Relaxed structures: LiTaO3

Films of LiTaO3 with (11-20) faces were cut to different thicknesses. Each has the bulk's composition, and bare surfaces. The in-plane lattice was held at the bulk's, and all atoms relaxed.

LiTaO3 (R3c), relaxed in LDA (Quantum ESPRESSO):
{"group": "R3c", "cell": {"a": 5.076, "c": 13.663}, "sites": [["Li", "6a", 0, 0, 0.2829], ["O", "18b", 0.0432, 0.3451, 0.069], ["Ta", "6a", 0, 0, 0.4983]]}

The (11-20) surface of LiTaO3 (R3c), 5.1 Å film, relaxed in LDA (Quantum ESPRESSO):
20
Lattice="7.4226 -0.0001 0 -0.4802 5.3944 0 0 0 17.5198" pbc="T T F"
Li 5.143 4.914 6.394
O 6.804 0.87 6.522
O 3.238 4.649 6.472
Li 2.265 0.413 6.948
O 1.623 2.449 6.926
O 5.285 3.017 7.239
Ta 7.209 2.294 7.549
Ta 3.388 3.166 7.531
O 3.387 1.235 8.332
O -0.116 4.221 8.336
O 0.125 1.524 9.184
O 3.147 3.932 9.187
Ta 3.628 0.469 9.989
Ta 6.969 4.991 9.97
O 5.525 0.32 10.281
Li 2.025 3.11 10.572
O 1.383 5.146 10.594
O 3.478 1.952 11.047
O 6.564 3.567 10.998
Li 5.383 2.216 11.126

The (11-20) surface of LiTaO3 (R3c), 7.6 Å film, relaxed in LDA (Quantum ESPRESSO):
30
Lattice="7.4226 -0.0001 0 -0.4802 5.3944 0 0 0 20.0626" pbc="T T F"
O 6.651 1.369 6.318
O 1.751 2.407 6.861
O 3.406 4.557 6.893
Li 5.393 0.266 7.244
Li 2.174 0.136 7.321
Ta -0.091 2.588 7.432
Ta 3.412 2.957 7.768
O 5.293 2.734 7.988
O 0.024 4.518 8.13
O 3.139 1.074 8.681
O 0.275 1.715 9.029
O 5.484 0.061 9.376
O 2.779 3.615 9.405
Li 5.61 2.108 9.862
Ta -0.47 5.338 9.878
Li 1.899 2.108 10.2
Ta 3.241 5.338 10.185
O 1.772 0.061 10.687
O 6.49 3.615 10.657
O 3.987 1.715 11.033
O 6.85 1.074 11.382
O 3.735 4.518 11.933
O 1.581 2.734 12.075
Ta 7.123 2.957 12.295
Ta 3.62 2.587 12.63
Li 5.885 0.136 12.742
Li 1.681 0.266 12.818
O 5.463 2.407 13.202
O -0.305 4.557 13.17
O 2.94 1.369 13.744

The (11-20) surface of LiTaO3 (R3c), 10.2 Å film, relaxed in LDA (Quantum ESPRESSO):
40
Lattice="7.4226 -0.0001 0 -0.4802 5.3944 0 0 0 22.6055" pbc="T T F"
O 6.752 0.979 6.563
O 3.249 4.638 6.642
O 1.577 2.519 6.803
Li 5.067 5.123 7.097
Li 2.091 0.17 7.171
Ta 7.188 2.452 7.473
O 5.262 3.052 7.521
Ta 3.299 3.075 7.571
O 0.084 4.428 8.28
O 3.17 1.181 8.428
O 0.141 1.767 9.162
O 2.812 3.791 9.211
O 5.56 0.128 9.388
Ta -0.435 5.213 9.894
Ta 3.731 0.22 9.989
Li 1.792 2.359 10.148
Li 5.803 2.155 10.269
O 1.807 0.202 10.609
O 3.971 1.864 10.956
O 6.59 3.739 11.002
O 6.83 1.042 11.603
O 3.73 4.561 11.65
O 1.567 2.899 11.996
Li 5.563 4.853 12.336
Li 1.552 5.057 12.458
Ta 3.491 2.917 12.617
Ta -0.195 2.516 12.711
O 5.32 2.825 13.218
O 3.052 1.094 13.394
O -0.099 4.464 13.443
O 2.929 3.879 14.177
O 0.325 1.731 14.325
Ta 3.539 0.378 15.035
O 5.502 0.355 15.084
Ta 6.948 5.149 15.132
Li 1.851 2.867 15.434
Li 5.307 2.426 15.508
O 1.337 5.217 15.803
O 3.489 1.941 15.964
O 6.512 3.676 16.042
